Relaxed structures: AlP

In AlP, a fraction x of the Al atoms was replaced by Ga. Every composition used one cell of 8 atoms with 4 of these sites, and the atoms and the lattice relaxed.

Al3GaP4 (P-43m), relaxed in r2SCAN (VASP):
{"group": "P-43m", "cell": {"a": 5.469}, "sites": [["Al", "3c", 0, 0.5, 0.5], ["Ga", "1a", 0, 0, 0], ["P", "4e", 0.2503, 0.2503, 0.7497]]}
